Crystal record: Sr3Au2Zn2As4 (P-3m1)

Sr3Au2Zn2As4 was modelled from Sr3Cu2Zn2As4 (P-3m1) by replacing Cu by Au.

How was it computed?
VASP relaxed the cell in r2SCAN, with PBE PAW potentials (Zn, As, Sr_sv, Au), a 520 eV cutoff, Gaussian smearing of 0.1 eV. That geometry also served for TM (VASP). A copy was also relaxed with PBEsol (GPAW) and the machine-learned potential PET-MAD-S 1.6.

Computing times, on virtual CPUs of a shared AMD EPYC server
Method | k-points | One run
r2SCAN (VASP) | 8×8×2 | not given
r2SCAN (GPAW) | 8×8×2 | 15 min on 8 CPUs
PBEsol (GPAW) | 8×8×2 | 2.6 min on 4 CPUs
TM (VASP) | 8×8×2 | not given
HSE06 (VASP) | 8×8×2 | not given
PET-MAD-S 1.6 | n/a | under 1 s on 1 CPU
One run is the wall time to compute the 11-atom cell from scratch, at fixed geometry with those k-points, plus any analysis of its bands, orbitals and charges, which differs between methods. HSE06 (VASP) takes its exact exchange from every second k-point along each axis.

TM is Tao and Mo's meta-GGA, which comes from an expansion of the density matrix. The density of states is a broadened average over interpolated bands, and can be 20% or more from the value at the Fermi level itself.

Where are the atoms?
{"space_group": "P-3m1 (No. 164)", "abc_angstrom": [4.403, 4.403, 15.729], "angles": [90, 90, 120], "sites": [["Au", "2d", 0.3333, 0.6667, 0.1378], ["Zn", "2d", 0.6667, 0.3333, 0.4405], ["As", "2d", 0.3333, 0.6667, 0.3971], ["As", "2d", 0.6667, 0.3333, 0.1375], ["Sr", "1a", 0, 0, 0], ["Sr", "2c", 0, 0, 0.2749]]}

What does the calculation predict?
Method | Formation energy (eV/atom) | Volume per atom (Å³) | Bulk modulus (GPa) | Density of states within 0.4 eV of E_F (states/eV per atom)
r2SCAN | −0.938 | 24.01 | n/a | 0.06
PBEsol | −0.786 | 23.46 | n/a | 0.11
PET-MAD-S 1.6 | −0.926 | 23.98 | 57 | n/a
TM | n/a | n/a | n/a | 0.11

It has no band gap in r2SCAN.

What is known of its stability?
At 0 K, PET-MAD-S 1.6 finds no imaginary vibration in a supercell of 44 atoms.